Crystal record: Gd2TiAlO6 (Fm-3m)

This crystal was modelled from La2FeAlO6 (Fm-3m; itself made from LaAlO3 by substitution) by replacing Fe by Ti, then replacing La by Gd.

Method
VASP relaxed the cell in PBEsol, with PBE PAW potentials (O, Al, Ti_sv, Gd), a 520 eV cutoff, Gaussian smearing of 0.1 eV. A copy was also relaxed with the machine-learned potential SevenNet-l3i5.

Computing times, on virtual CPUs of a shared server
Method | k-points | One run
PBEsol (VASP) | 7×7×7 | 4.6 min on 2 CPUs
SevenNet-l3i5 | n/a | under 1 s on 1 CPU
One run is the wall time to compute the 10-atom cell from scratch, at fixed geometry with those k-points, plus any analysis of its bands, orbitals and charges, which differs between methods.

A machine-learned potential finds that this structure, once disturbed, distorts and gains at least 123 meV per atom. The density of states is a broadened average over interpolated bands, and can be 20% or more from the value at the Fermi level itself. The orbitals' densities at the program's own Fermi level add up to more than the PBEsol density of states. Two such values in three are over 10% too low, and some by half. In a related crystal, the density of states at E_F still moved on a denser k-mesh. PBEsol often misses the gap of magnetic compounds like this one. PBEsol: Without U the 4f levels lie too near the Fermi level. The spins were started parallel, and another order may lie lower.

Properties
Property | PBEsol | SevenNet-l3i5
Formation energy (eV/atom) | −3.266 | −3.113
Spin moment per atom (μB) | 1.30 | n/a
Volume per atom (Å³) | 10.85 | 11.09
Density of states at E_F (states/eV per atom) | 0.75 | n/a

It has no band gap in PBEsol, and the states at the Fermi level are mainly Gd f.

Stability
At 0 K, SevenNet-l3i5 finds it unstable, with imaginary vibration at the zone centre (down to 237i cm⁻¹).

Structure
The crystal is cubic (Fm-3m). Its primitive cell in POSCAR format:
Gd2TiAlO6
1.0
0 3.7854 3.7854
3.7854 0 3.7854
3.7854 3.7854 0
O Al Ti Gd
6 1 1 2
Direct
0.2554 0.7446 0.2554
0.2554 0.2554 0.7446
0.7446 0.2554 0.2554
0.7446 0.2554 0.7446
0.7446 0.7446 0.2554
0.2554 0.7446 0.7446
0.5 0.5 0.5
0 0 0
0.25 0.25 0.25
0.75 0.75 0.75